Relaxed structures: CdSe

Biaxial strain was applied to CdSe in the (0001) plane. Positive strain is tensile. The atoms and the rest of the lattice relaxed, so that the only stress is the imposed one.

CdSe (P63mc), -0.75% biaxial strain in the (0001) plane, relaxed in PBEsol (GPAW):
{"group": "P6_3mc", "cell": {"a": 4.263, "c": 7.061}, "sites": [["Cd", "2b", "1/3", "2/3", 0.0017], ["Se", "2b", "1/3", "2/3", 0.3741]]}

CdSe (P63mc), +0.75% biaxial strain in the (0001) plane, relaxed in PBEsol (GPAW):
{"group": "P6_3mc", "cell": {"a": 4.328, "c": 6.965}, "sites": [["Cd", "2b", "1/3", "2/3", 0.9985], ["Se", "2b", "1/3", "2/3", 0.3773]]}

CdSe (P63mc), +1.5% biaxial strain in the (0001) plane, relaxed in PBEsol (GPAW):
{"group": "P6_3mc", "cell": {"a": 4.36, "c": 6.917}, "sites": [["Cd", "2b", "1/3", "2/3", 0.997], ["Se", "2b", "1/3", "2/3", 0.3789]]}

CdSe (P63mc), +1.5% biaxial strain in the (0001) plane, other dimensions held, relaxed in PBEsol (GPAW):
{"group": "P6_3mc", "cell": {"a": 4.36, "c": 7.013}, "sites": [["Cd", "2b", "1/3", "2/3", 0.9985], ["Se", "2b", "1/3", "2/3", 0.3773]]}
